Computed properties of Mg2ZnCdS3Se (Amm2)

Mg2ZnCdS3Se was built from Mg2Cd2S3Se (Amm2; itself made from CdS by substitution) by replacing 50% of the Cd by Zn in an ordered pattern.

How was it computed?
The geometry is from PBEsol (VASP, 450 eV cutoff) under symmetry constraints. Single-point runs followed with the hybrid HSEsol (VASP). Values from the machine-learned potential MACE-MPA-0 follow a separate relaxation.

Computing times, on virtual CPUs of a shared Intel Xeon server
Method | k-points | One run
PBEsol (VASP) | 6×4×4 | 84 s on 1 CPU
rSCAN (VASP) | 6×4×4 | 4.1 min on 2 CPUs
HSEsol (VASP) | 4×2×2 | 2.8 min on 2 CPUs
MACE-MPA-0 | n/a | under 1 s on 1 CPU
One run is the wall time to compute the 8-atom cell from scratch, at fixed geometry with those k-points, plus any analysis of its bands, orbitals and charges, which differs between methods.

The formation energy's elemental references include the S8 molecule.

Where are the atoms?
data_Mg2ZnCdS3Se
_symmetry_space_group_name_H-M 'Amm2'
_symmetry_Int_Tables_number 38
_cell_length_a 4.02
_cell_length_b 8.094
_cell_length_c 11.314
_cell_angle_alpha 90
_cell_angle_beta 90
_cell_angle_gamma 90
loop_
_atom_site_label
_atom_site_fract_x
_atom_site_fract_y
_atom_site_fract_z
Mg1 0.5 0.2407 0.2535
S1 0 0.2651 0.3758
S2 0.5 0 0.1178
Se1 0.5 0 0.6322
Zn1 0 0 0.0006
Cd1 0 0 0.4908

What does the calculation predict?
Property | PBEsol | HSEsol | MACE-MPA-0
Band gap (eV) | 1.52 | 2.54 | n/a
Formation energy (eV/atom) | −0.993 | n/a | −1.011
Volume per atom (Å³) | 23.01 | n/a | 24.06
Mean static permittivity | 8.3 | n/a | n/a

In PBEsol the gap is direct; the valence edge is mainly Se p; the conduction edge is mainly S s and Zn s.

What is known of its stability?
At 0 K, PBEsol finds no imaginary vibration at the zone centre. Its PBEsol energy of mixing from Mg2Cd2S3Se and Mg2Zn2S3Se in the Amm2 structure is +20 meV/atom.